Crystal record: In6NP4As (R3)

The starting structure is that of InP (P6_3mc), with 1/6 of the P replaced by As and 1/6 of the P replaced by N in one ordered arrangement.

How was it computed?
We optimised the atoms and lattice with plane-wave r2SCAN in our DFT code, keeping the symmetry. For comparison we relaxed it with the hybrid HSE06 (our DFT code) and PBEsol (our DFT code).

Computing times, on virtual CPUs of a shared AMD EPYC server
Method | k-points | One run
r2SCAN (our DFT code) | 4×4×4 | 73 s on 1 CPU
r2SCAN (VASP) | 4×4×4 | not given
PBEsol (our DFT code) | 4×4×4 | 41 s on 1 CPU
r2SCAN+D3(BJ)-ATM (our DFT code) | 4×4×4 | 56 s on 1 CPU
SCAN+rVV10 (VASP) | 4×4×4 | not given
B3PW91 (VASP) | 2×2×2 | not given
HSE06 (our DFT code) | 3×3×3 | 74 s on 2 CPUs
One run is the wall time to compute the 12-atom cell from scratch, at fixed geometry with those k-points, plus any analysis of its bands, orbitals and charges, which differs between methods. Semilocal runs correct the energies, forces and stresses of HSE06 (our DFT code) for a coarse k-mesh, and a single run's time leaves them out.

The formation energy's elemental references include orthorhombic P. The HSE06 k-mesh is coarse, which can put its gap about 0.1 eV off.

Where are the atoms?
The crystal is trigonal (R3). Its primitive cell in extended XYZ format, in Å:
12
Lattice="3.533 2.0398 6.6819 -3.533 2.0398 6.6819 0 -4.0796 6.6819" pbc="T T T"
N 0 0 12.535
P 1.203 -1.96 9.178
P -2.299 -0.062 9.178
P 0 0 5.726
P 1.096 2.022 9.178
As 0 0 19.372
In 0 0 16.793
In -2.08 0.113 13.296
In 0 0 10.296
In 1.138 1.745 13.296
In 0 0 3.165
In 0.942 -1.858 13.296

What does the calculation predict?
Property | Method and value
Band gap (eV) | r2SCAN gives 0.08, HSE06 gives 0.45, PBEsol gives 0.00
Formation energy (eV/atom) | r2SCAN gives −0.270, HSE06 gives −0.208, PBEsol gives −0.117
Volume per atom (Å³) | r2SCAN gives 24.08, HSE06 gives 23.99, PBEsol gives 23.75
Harmonic-mean electron mass (m_e) | HSE06 gives 0.053
Harmonic-mean hole mass (m_e) | HSE06 gives 0.16

The r2SCAN gap is so narrow that the bands may be crossed or inverted. The hybrid B3PW91 in the program VASP disagrees on the band gap, giving 0.83 eV.

What is known of its stability?
At 0 K, the machine-learned potential PET-OMAD-S finds no imaginary vibration at the zone centre.